Crystal record: Co2Pd2Ag5Sn3 (P3m1)

Co2Pd2Ag5Sn3 was built from Ni4Cu5Sn3 (P3m1; itself made from Cu3Sn by substitution) by replacing Cu by Ag, then replacing Ni by Co, then replacing 50% of the Co by Pd in an ordered pattern.

The geometry is from PBEsol (VASP, 450 eV cutoff) under symmetry constraints. Values from the machine-learned potential MACE-MPA-0 follow a separate relaxation.

Computing times, on virtual CPUs of a shared server
Method | k-points | One run
PBEsol (VASP) | 8×8×3 | 2.6 min on 8 CPUs
MACE-MPA-0 | n/a | under 1 s on 1 CPU
One run is the wall time to compute the 12-atom cell from scratch, at fixed geometry with those k-points, plus any analysis of its bands, orbitals and charges, which differs between methods.

A machine-learned potential finds that this structure, once disturbed, distorts and gains at least 13 meV per atom. The spins were started parallel, and another order may lie lower.

data_Co2Pd2Ag5Sn3
_symmetry_space_group_name_H-M 'P3m1'
_symmetry_Int_Tables_number 156
_cell_length_a 4.523
_cell_length_b 4.523
_cell_length_c 11.144
_cell_angle_alpha 90
_cell_angle_beta 90
_cell_angle_gamma 120
loop_
_atom_site_label
_atom_site_fract_x
_atom_site_fract_y
_atom_site_fract_z
Co1 0.6667 0.3333 0.3738
Pd1 0.3333 0.6667 0.6003
Co2 0.6667 0.3333 0.1705
Pd2 0.3333 0.6667 0.1043
Ag1 0.3333 0.6667 0.8478
Ag2 0 0 0.7497
Ag3 0.6667 0.3333 0.9157
Ag4 0 0 0.4938
Ag5 0 0 0.2499
Sn1 0 0 0.0107
Sn2 0.6667 0.3333 0.6318
Sn3 0.3333 0.6667 0.3517

Method | Formation energy (eV/atom) | Spin moment per atom (μB) | Volume per atom (Å³) | Bulk modulus (GPa)
PBEsol | −0.024 | 0.24 | 16.46 | n/a
MACE-MPA-0 | −0.013 | n/a | 17.38 | 91

It has no band gap in PBEsol, and the states at the Fermi level are mainly Co d.

At 0 K, MACE-MPA-0 finds a vibration that is very soft or unstable.